Monoclinic Nb4CN3 from first principles

Nb4CN3 was built from Nb4CN3 (Cmm2; itself made from NbN by substitution) by rearranging the C and N atoms into a pattern of space group Cm.

Method
We optimised the atoms and lattice with plane-wave LDA in Quantum ESPRESSO, keeping the symmetry. For comparison we relaxed it with the machine-learned potential MACE-MPA-0.

Computing times, on virtual CPUs of a shared server
Method | k-points | One run
LDA (Quantum ESPRESSO) | 7×7×7 | 2.9 min on 16 CPUs
SCAN (VASP) | 7×7×7 | not given
MACE-MPA-0 | n/a | under 1 s on 1 CPU
One run is the wall time to compute the 16-atom cell from scratch, at fixed geometry with those k-points, plus any analysis of its bands, orbitals and charges, which differs between methods.

The density of states is a broadened average over interpolated bands, and can be 20% or more from the value at the Fermi level itself. The formation energy's elemental references include diamond-cubic C. The k-mesh alone can make changes of about 3% in the density of states, so its trend here is hardly resolved.

Structure
The crystal is monoclinic (Cm). Its primitive cell in extended XYZ format, in Å:
16
Lattice="5.6629 0 0 0 5.8793 0.0008 -2.8314 -2.9353 5.0952" pbc="T T T"
C 0 2.934 0.839
C 0 -1.473 3.387
N 2.831 0.006 0.822
N 2.831 2.934 0.84
N 0 0.01 0.84
N 2.831 1.481 3.367
N 0 1.478 3.392
N 2.831 -1.475 3.385
Nb 1.413 2.944 4.232
Nb -1.416 0.002 4.233
Nb 4.252 4.41 1.685
Nb 1.413 1.472 1.684
Nb -1.413 2.944 4.232
Nb 1.416 0.002 4.233
Nb 4.25 1.472 1.684
Nb 1.411 4.41 1.685

Properties
Formation energy (eV/atom): LDA gives −1.266, MACE-MPA-0 gives −0.824
Volume per atom (Å³): LDA gives 10.60, MACE-MPA-0 gives 11.09
Bulk modulus (GPa): MACE-MPA-0 gives 354
Density of states within 0.4 eV of E_F (states/eV per atom): LDA gives 0.34

It has no band gap in LDA, and the states at the Fermi level are mainly Nb d.

Stability
At 0 K, MACE-MPA-0 finds no imaginary vibration at the zone centre.